Pb9Cd3SeS5Te6 (Cm)

Pb9Cd3SeS5Te6 was derived from Pb3CdSe2Te2 (R-3m; itself made from Pb3CdSe4 by substitution) by replacing 83.3% of the Se by S in an ordered pattern.

How was it computed?
Structure relaxed by r2SCAN in the program VASP. Relaxed separately: PBEsol (VASP).

Computing times, on virtual CPUs of a shared Intel Xeon server
Method | k-points | One run
r2SCAN (VASP) | 3×3×2 | not given
r2SCAN (GPAW) | 3×3×2 | 15 min on 8 CPUs
PBEsol (VASP) | 3×3×2 | not given
HSE06@PBE (GPAW) | 2×2×1 | 3.1 min on 8 CPUs
One run is the wall time to compute the 24-atom cell from scratch, at fixed geometry with those k-points, plus any analysis of its bands, orbitals and charges, which differs between methods.

Spin-orbit coupling is left out of the properties listed below, though the crystal holds Pb and Te. The formation energy's elemental references include the S8 molecule.

Where are the atoms?
The crystal is monoclinic, Cm (No. 8), with a = 7.554 Å, b = 13.090 Å, c = 14.380 Å, β = 100.1°. Its sites are S 4b (0.039, 0.1656, 0.6196), 2a (0.542, 0, 0.6192), 4b (0.294, 0.1667, 0.3827); Se 2a (0.794, 0, 0.3815); Cd 4b (0.167, 0.1669, 0.9998), 2a (0.666, 0, 0.9976); Te 4b (0.294, 0.3328, 0.8795), 2a (0.293, 0, 0.8794), 2a (0.036, 0, 0.1189), 4b (0.041, 0.3347, 0.1193); Pb 4b (0.424, 0.3303, 0.2633), 2a (0.415, 0, 0.2633), 2a (0.174, 0, 0.5022), 4b (0.164, 0.3301, 0.5022), 4b (0.412, 0.1666, 0.7355), 2a (0.911, 0, 0.7341).

What does the calculation predict?
Band gap (eV): r2SCAN gives 0.89, PBEsol gives 0.49
Formation energy (eV/atom): r2SCAN gives −0.555, PBEsol gives −0.423
Volume per atom (Å³): r2SCAN gives 29.17, PBEsol gives 28.04

In r2SCAN the gap is indirect; the valence edge is mainly Te p, Pb s and S p.

What is known of its stability?
At 0 K, the machine-learned potential PET-OMAD-S finds no imaginary vibration at the zone centre.